Zr4SeS (C2/m)

Zr4SeS was derived from Zr2S (P63/mmc) by replacing 50% of the S by Se in an ordered pattern.

How was it computed?
r2SCAN: meta-GGA DFT (our DFT code), gave the structure
HSE06: hybrid DFT (our DFT code), relaxed for itself

Computing times, on virtual CPUs of a shared AMD EPYC server
Method | k-points | One run
r2SCAN (our DFT code) | 9×9×9 | 1.7 min on 6 CPUs
MS1 (VASP) | 9×9×9 | not given
r2SCAN (our DFT code, second run) | 9×9×9 | 1.7 min on 4 CPUs
HSE06 (our DFT code) | 9×9×9 | 2.9 min on 16 CPUs
HSEsol (our DFT code) | 9×9×9 | 2.6 min on 16 CPUs
One run is the wall time to compute the 12-atom cell from scratch, at fixed geometry with those k-points, plus any analysis of its bands, orbitals and charges, which differs between methods.

The formation energy's elemental references include the S8 molecule. HSE06 tends to make a metal's bands too wide and its moments too large, so a GGA is often nearer to measurement. The density of states is a broadened average over interpolated bands, and can be 20% or more from the value at the Fermi level itself.

Where are the atoms?
The crystal is monoclinic (C2/m). Its primitive cell in extended XYZ format, in Å:
12
Lattice="0 -3.0126 -1.7394 0.0042 -3.0186 5.2283 -12.1124 -3.0114 1.7372" pbc="T T T"
Se -9.078 -3.008 1.731
Se -3.032 -3.019 1.751
S -9.087 -6.034 3.493
S -3.019 -6.025 3.477
Zr -10.893 -4.035 3.51
Zr -10.912 -7.018 5.198
Zr -1.194 -5.04 1.772
Zr -1.217 -1.992 -0.028
Zr -4.882 -5.043 1.778
Zr -4.809 -5.006 5.192
Zr -7.297 -4.04 3.518
Zr -7.228 -3.996 -0.036

What is known of its stability?
At 0 K, r2SCAN finds no imaginary vibration at the zone centre. Its r2SCAN energy of mixing from Zr2S and Zr2Se in the P63/mmc structure is +10 meV/atom.

What does the calculation predict?
Property | Method and value
Formation energy (eV/atom) | r2SCAN gives −1.128, HSE06 gives −1.137
Volume per atom (Å³) | r2SCAN gives 21.20, HSE06 gives 20.88
Density of states within 0.4 eV of E_F (states/eV per atom) | r2SCAN gives 0.54, HSE06 gives 0.39

It has no band gap in r2SCAN, and the states at the Fermi level are mainly Zr d. It has none in HSE06 or HSEsol either. The tight-binding model GFN1-xTB disagrees on the density of states within 0.4 eV of E_F, giving 4.20 states/eV per atom.